Relaxed structures: Mo3Al

One point defect at a time was put into Mo3Al: Al vacancy; Mo vacancy; Al-on-Mo antisite. The perfect cell has 32 atoms. Its lattice was held, and the atoms relaxed.

A neutral Al vacancy in Mo3Al (Pm-3n), 32-atom cell, relaxed in PBEsol (Quantum ESPRESSO):
{"group": "Im-3", "cell": {"a": 9.832}, "sites": [["Al", "6b", 0, 0, 0.5], ["Al", "8c", 0.25, 0.25, 0.25], ["Mo", "24g", 0, 0.1233, 0.2454], ["Mo", "24g", 0, 0.3747, 0.2502]]}

A neutral Mo vacancy in Mo3Al (Pm-3n), 32-atom cell, relaxed in PBEsol (Quantum ESPRESSO):
{"group": "I-4m2", "cell": {"a": 9.832, "c": 9.832}, "sites": [["Al", "8i", 0, 0.244, 0.8798], ["Al", "8i", 0, 0.2481, 0.3772], ["Mo", "2b", 0, 0, 0.5], ["Mo", "2c", 0, 0.5, 0.25], ["Mo", "2d", 0, 0.5, 0.75], ["Mo", "4e", 0, 0, 0.2428], ["Mo", "4f", 0, 0.5, 0.5007], ["Mo", "16j", 0.1246, 0.2533, 0.1288], ["Mo", "16j", 0.125, 0.2513, 0.6264]]}

A neutral Al-on-Mo antisite in Mo3Al (Pm-3n), 32-atom cell, relaxed in PBEsol (Quantum ESPRESSO):
{"group": "I-4m2", "cell": {"a": 9.832, "c": 9.832}, "sites": [["Al", "2a", 0, 0, 0], ["Al", "8i", 0, 0.2486, 0.8759], ["Al", "8i", 0, 0.2503, 0.3765], ["Mo", "2b", 0, 0, 0.5], ["Mo", "2c", 0, 0.5, 0.25], ["Mo", "2d", 0, 0.5, 0.75], ["Mo", "4e", 0, 0, 0.2544], ["Mo", "4f", 0, 0.5, 0.5002], ["Mo", "16j", 0.1243, 0.2501, 0.6259], ["Mo", "16j", 0.1256, 0.2493, 0.1262]]}
